Relaxed structures: CuGaSe2

In CuGaSe2, one Cu atom in 10 was replaced by Zn, Cd or Au. All runs used one cell of 40 atoms, in which the atoms and the lattice relaxed.

Zn substituting for Cu in CuGaSe2 (I-42d), 1 in 10, relaxed in r2SCAN:
{"group": "I-4", "cell": {"a": 12.583, "c": 11.202}, "sites": [["Cu", "2b", 0, 0, 0.5], ["Cu", "8g", 0.099, 0.7009, 0.0005], ["Cu", "8g", 0.0999, 0.1997, 0.2509], ["Ga", "2a", 0, 0, 0], ["Ga", "2c", 0, 0.5, 0.25], ["Ga", "8g", 0.1007, 0.1971, 0.7535], ["Ga", "8g", 0.1026, 0.7001, 0.4966], ["Se", "8g", 0.0476, 0.851, 0.3752], ["Se", "8g", 0.0485, 0.3476, 0.1265], ["Se", "8g", 0.0512, 0.3486, 0.6226], ["Se", "8g", 0.053, 0.8498, 0.8758], ["Se", "8g", 0.2472, 0.2506, 0.3763], ["Zn", "2d", 0, 0.5, 0.75]]}

Zn substituting for Cu in CuGaSe2 (I-42d), 1 in 10, relaxed in PBEsol:
{"group": "I-4", "cell": {"a": 12.501, "c": 11.159}, "sites": [["Cu", "2b", 0, 0, 0.5], ["Cu", "8g", 0.0989, 0.7008, 0.0004], ["Cu", "8g", 0.0997, 0.1997, 0.2508], ["Ga", "2a", 0, 0, 0], ["Ga", "2c", 0, 0.5, 0.25], ["Ga", "8g", 0.1007, 0.197, 0.7536], ["Ga", "8g", 0.1029, 0.7002, 0.4967], ["Se", "8g", 0.0458, 0.8521, 0.3753], ["Se", "8g", 0.0476, 0.3457, 0.1264], ["Se", "8g", 0.0523, 0.3494, 0.622], ["Se", "8g", 0.0549, 0.8489, 0.8757], ["Se", "8g", 0.2452, 0.2517, 0.3761], ["Zn", "2d", 0, 0.5, 0.75]]}

Cd substituting for Cu in CuGaSe2 (I-42d), 1 in 10, relaxed in r2SCAN:
{"group": "I-4", "cell": {"a": 12.642, "c": 11.232}, "sites": [["Cd", "2d", 0, 0.5, 0.75], ["Cu", "2b", 0, 0, 0.5], ["Cu", "8g", 0.0988, 0.7039, 0.0044], ["Cu", "8g", 0.1009, 0.2003, 0.2499], ["Ga", "2a", 0, 0, 0], ["Ga", "2c", 0, 0.5, 0.25], ["Ga", "8g", 0.0994, 0.1952, 0.7529], ["Ga", "8g", 0.1036, 0.7022, 0.4947], ["Se", "8g", 0.0463, 0.8522, 0.3734], ["Se", "8g", 0.0488, 0.3483, 0.1267], ["Se", "8g", 0.053, 0.8491, 0.8758], ["Se", "8g", 0.0549, 0.3394, 0.614], ["Se", "8g", 0.2493, 0.2506, 0.3738]]}

Cd substituting for Cu in CuGaSe2 (I-42d), 1 in 10, relaxed in PBEsol:
{"group": "I-4", "cell": {"a": 12.553, "c": 11.192}, "sites": [["Cd", "2d", 0, 0.5, 0.75], ["Cu", "2b", 0, 0, 0.5], ["Cu", "8g", 0.099, 0.7038, 0.0045], ["Cu", "8g", 0.1009, 0.2002, 0.25], ["Ga", "2a", 0, 0, 0], ["Ga", "2c", 0, 0.5, 0.25], ["Ga", "8g", 0.0993, 0.1951, 0.7531], ["Ga", "8g", 0.1037, 0.7022, 0.4946], ["Se", "8g", 0.0443, 0.8533, 0.3735], ["Se", "8g", 0.0479, 0.3463, 0.1268], ["Se", "8g", 0.055, 0.8483, 0.876], ["Se", "8g", 0.0561, 0.3406, 0.6136], ["Se", "8g", 0.2475, 0.2514, 0.3736]]}

Au substituting for Cu in CuGaSe2 (I-42d), 1 in 10, relaxed in r2SCAN:
{"group": "I-4", "cell": {"a": 12.599, "c": 11.127}, "sites": [["Au", "2d", 0, 0.5, 0.75], ["Cu", "2b", 0, 0, 0.5], ["Cu", "8g", 0.1001, 0.7037, 0.005], ["Cu", "8g", 0.1011, 0.2006, 0.2492], ["Ga", "2a", 0, 0, 0], ["Ga", "2c", 0, 0.5, 0.25], ["Ga", "8g", 0.0986, 0.1978, 0.7498], ["Ga", "8g", 0.1004, 0.7016, 0.4981], ["Se", "8g", 0.0467, 0.8512, 0.3735], ["Se", "8g", 0.0499, 0.349, 0.1252], ["Se", "8g", 0.0521, 0.8493, 0.8759], ["Se", "8g", 0.0551, 0.3428, 0.6158], ["Se", "8g", 0.2494, 0.7494, 0.6271]]}

Au substituting for Cu in CuGaSe2 (I-42d), 1 in 10, relaxed in PBEsol:
{"group": "I-4", "cell": {"a": 12.51, "c": 11.107}, "sites": [["Au", "2d", 0, 0.5, 0.75], ["Cu", "2b", 0, 0, 0.5], ["Cu", "8g", 0.1003, 0.7039, 0.0052], ["Cu", "8g", 0.101, 0.2004, 0.2492], ["Ga", "2a", 0, 0, 0], ["Ga", "2c", 0, 0.5, 0.25], ["Ga", "8g", 0.0985, 0.1978, 0.7497], ["Ga", "8g", 0.1005, 0.7015, 0.498], ["Se", "8g", 0.045, 0.8522, 0.3736], ["Se", "8g", 0.0489, 0.3472, 0.1253], ["Se", "8g", 0.0539, 0.8484, 0.8759], ["Se", "8g", 0.0561, 0.3448, 0.6157], ["Se", "8g", 0.2489, 0.2502, 0.3726]]}
